Relaxed structures: Ga2NP

Superlattices of Ga2NP and Ga2NAs were built with (100) interfaces. Each has n planes of P and then n of As, and n was varied. Indices refer to the conventional cell of the ordered crystal (Pmn21). Each stands free: its atoms and lattice relaxed, so the two kinds of layer share one in-plane lattice. The two pure crystals are given unstrained, in the same structure.

Ga4N2AsP (Pm), 1 + 1 superlattice, relaxed in PBEsol (Quantum ESPRESSO):
{"group": "Pm", "cell": {"a": 5.751, "b": 3.506, "c": 6.253, "beta": 90.04}, "sites": [["As", "1a", 0.6309, 0, 0.0969], ["Ga", "1a", 0.0421, 0, 0.1276], ["Ga", "1a", 0.4642, 0, 0.4514], ["Ga", "1b", 0.5241, 0.5, 0.8649], ["Ga", "1b", 0.9655, 0.5, 0.5552], ["N", "1a", 0.1129, 0, 0.4362], ["N", "1b", 0.6128, 0.5, 0.5642], ["P", "1b", 0.1276, 0.5, 0.9034]]}

Ga4N2AsP (P21), 2 + 2 superlattice, relaxed in PBEsol (Quantum ESPRESSO):
{"group": "P2_1", "cell": {"a": 6.247, "b": 5.747, "c": 7.018, "beta": 90.03}, "sites": [["As", "2a", 0.0967, 0.8695, 0.374], ["Ga", "2a", 0.1304, 0.4751, 0.8812], ["Ga", "2a", 0.1314, 0.4582, 0.3676], ["Ga", "2a", 0.4424, 0.0351, 0.8756], ["Ga", "2a", 0.4538, 0.0353, 0.3746], ["N", "2a", 0.4339, 0.388, 0.8773], ["N", "2a", 0.4381, 0.3865, 0.3723], ["P", "2a", 0.0965, 0.8723, 0.8775]]}

Ga2NAs (Pmn21), relaxed in PBEsol (Quantum ESPRESSO):
{"group": "Pmn2_1", "cell": {"a": 3.532, "b": 6.359, "c": 5.796}, "sites": [["As", "2a", 0, 0.0987, 0.3708], ["Ga", "2a", 0, 0.1372, 0.9627], ["Ga", "2a", 0, 0.4516, 0.5383], ["N", "2a", 0, 0.4378, 0.8882]]}
